Crystal record: Hg8Zn4Se6TeS5 (Cm)

Hg8Zn4Se6TeS5 was built from Hg4Zn2Se3Te3 (P3m1; itself made from HgTe by substitution) by replacing 83.3% of the Te by S in an ordered pattern.

How was it computed?
We optimised the atoms and lattice with plane-wave r2SCAN in VASP, keeping the symmetry. For comparison we relaxed it with PBEsol (VASP).

Computing times, on virtual CPUs of a shared Intel Xeon server
Method | k-points | One run
r2SCAN (VASP) | 5×5×5 | 14 min on 16 CPUs
PBEsol (VASP) | 5×5×5 | 5 min on 12 CPUs
HSE06 (VASP) | 3×3×3 | 67 min on 16 CPUs
One run is the wall time to compute the 24-atom cell from scratch, at fixed geometry with those k-points, plus any analysis of its bands, orbitals and charges, which differs between methods.

The formation energy's elemental references include the S8 molecule.

What does the calculation predict?
Property | Method and value
Formation energy (eV/atom) | r2SCAN gives −0.385, PBEsol gives −0.309
Volume per atom (Å³) | r2SCAN gives 26.22, PBEsol gives 25.71

It has no band gap in r2SCAN.

What is known of its stability?
At 0 K, the machine-learned potential PET-MAD-S 1.6 finds no imaginary vibration in a supercell of 48 atoms. Its r2SCAN energy of mixing from Hg4Zn2Se3Te3 and Hg4Zn2Se3S3 in the P3m1 structure is +5 meV/atom.

Where are the atoms?
The crystal is monoclinic (Cm). Its primitive cell in fractional coordinates:
a, b, c = 4.18, 7.22, 21.259 Å; α, β, γ = 99.72°, 84.36°, 90°
Zn 0.1697 0.164 0.6606
Zn 0.6688 0.6609 0.6625
Zn 0.7463 0.2515 0.5074
Zn 0.2447 0.7521 0.5105
Se 0.5645 0.4347 0.8711
Se 0.0697 0.9344 0.8606
Se 0.2284 0.1042 0.5431
Se 0.7275 0.6022 0.5449
Se 0.8049 0.1962 0.3901
Se 0.3031 0.6973 0.3938
S 0.6555 0.011 0.689
S 0.1536 0.5103 0.6928
S 0.8901 0.7642 0.2198
S 0.3913 0.2835 0.2175
S 0.978 0.3518 0.044
Te 0.4751 0.8694 0.0498
Hg 0.0077 0.0064 0.9845
Hg 0.4998 0.4932 0.0004
Hg 0.5948 0.0851 0.8104
Hg 0.0921 0.5669 0.8157
Hg 0.8294 0.8344 0.3412
Hg 0.3304 0.3418 0.3391
Hg 0.4073 0.9265 0.1855
Hg 0.9173 0.4081 0.1655